Monoclinic CoSbSe4 from first principles

CoSbSe4 was derived from RhSbSe4 (C2/m) by replacing Rh by Co.

rVV10: plane-wave DFT (our DFT code), gave the structure

Computing times, on virtual CPUs of a shared AMD EPYC server
Method | k-points | One run
rVV10 (our DFT code) | 11×11×6 | 89 s on 1 CPU
r2SCAN+rVV10 (VASP) | 11×11×6 | not given
HSEsol (our DFT code) | 6×6×4 | 1.8 min on 2 CPUs
HSE06 (our DFT code) | 10×10×6 | 1.7 min on 12 CPUs
PBEsol+DMFT (w2dynamics) | 10×10×6 | not given
One run is the wall time to compute the 6-atom cell from scratch, at fixed geometry with those k-points, plus any analysis of its bands, orbitals and charges, which differs between methods. DMFT's k-points and times are for primitive cells, which can have fewer atoms, and one run covers its bands and all the iterations of its loop.

The properties listed below are for a state with no moment on Co. The geometry comes from the rVV10 functional, which tends to make lattice constants too large, by up to about 3%.

{"space_group": "C2/m (No. 12)", "abc_angstrom": [11.545, 3.751, 6.538], "angles": [90, 100.12, 90], "sites": [["Se", "4i", 0.1332, 0, 0.334], ["Se", "4i", 0.383, 0, 0.0984], ["Co", "2a", 0, 0, 0], ["Sb", "2d", 0, 0.5, 0.5]]}

Co has 6 Se at 2.44 to 2.46 Å; Sb has 6 Se at 2.73 to 2.77 Å.

Method | Formation energy (eV/atom) | Volume per atom (Å³)
rVV10 | −0.183 | 23.23

It has no band gap in rVV10. It has none in HSE06 either. Dynamical mean-field theory (PBEsol+DMFT in w2dynamics; U = 7.3 eV and J = 0.88 eV on Co d; a static U of 2 eV on Sb p and 3 eV on Se p) describes the paramagnet at 600 K. Such results depend on U and J, and some true Mott insulators stay metals. The paramagnet is a Fermi liquid. It has a mass enhancement of 1.1 and no large unscreened d moment.